Crystal record: Hg3GeS4 (P1)

Hg3GeS4 was modelled from Hg3GeO4 (P1) by replacing O by S.

Method
The geometry is from rVV10 (our DFT code, 420 eV cutoff). Values from the hybrid HSE06+D3(BJ) (our DFT code) and r2SCAN+D3(BJ) (our DFT code) follow a separate relaxation.

Computing times, on virtual CPUs of a shared AMD EPYC server
Method | k-points | One run
rVV10 (our DFT code) | 4×4×4 | 40 s on 1 CPU
r2SCAN+D3(BJ) (our DFT code) | 4×4×4 | 41 s on 1 CPU
MN12-SX (VASP) | 2×2×2 | not given
HSE06+D3(BJ) (our DFT code) | 3×3×3 | 90 s on 1 CPU
One run is the wall time to compute the 8-atom cell from scratch, at fixed geometry with those k-points, plus any analysis of its bands, orbitals and charges, which differs between methods. Semilocal runs correct the energies, forces and stresses of HSE06+D3(BJ) (our DFT code) for a coarse k-mesh, and a single run's time leaves them out.

An atom moved by 1.5 Å as the cell relaxed, so its bonds may not be those that it was built with. The cell's proportions changed by 58% as it relaxed. Spin-orbit coupling is left out of the properties listed below, though the crystal holds Hg. The formation energy's elemental references include the S8 molecule. HSE06+D3(BJ) (our DFT code): In tests on layered crystals, this functional made a layer's own lattice about 1% too small, and put the layers about 3% too close. The HSE06+D3(BJ) k-mesh is coarse, which can put its gap about 0.05 eV off. The geometry comes from the rVV10 functional, which tends to make lattice constants too large, by up to about 3%.

Structure
The crystal is triclinic (P1). Its primitive cell in JSON:
{"lattice_angstrom": [[6.5587, -0.1467, -0.4161], [1.4712, 6.1945, 1.1193], [-0.379, 3.7269, 5.6062]], "species": ["S", "S", "S", "S", "Ge", "Hg", "Hg", "Hg"], "fractional": [[0.2912, 0.1751, 0.1763], [0.52, 0.4256, 0.5031], [0.719, 0.5874, 0.8969], [0.9065, 0.8346, 0.3226], [0.6083, 0.7789, 0.4545], [0.8874, 0.9603, 0.8247], [0.1791, 0.2894, 0.6996], [0.3355, 0.6921, 0.9417]]}

Properties
Method | Band gap (eV) | Formation energy (eV/atom) | Volume per atom (Å³) | Mean static permittivity
rVV10 | 1.30 | −0.255 | 24.80 | n/a
HSE06+D3(BJ) | 2.45 | −0.367 | 22.76 | n/a
r2SCAN+D3(BJ) | 1.84 | −0.328 | 23.51 | 19.4

In rVV10 the gap is indirect; the valence edge is mainly S p; the conduction edge is mainly Hg s and S p.

Stability
At 0 K, rVV10 finds no imaginary vibration at the zone centre.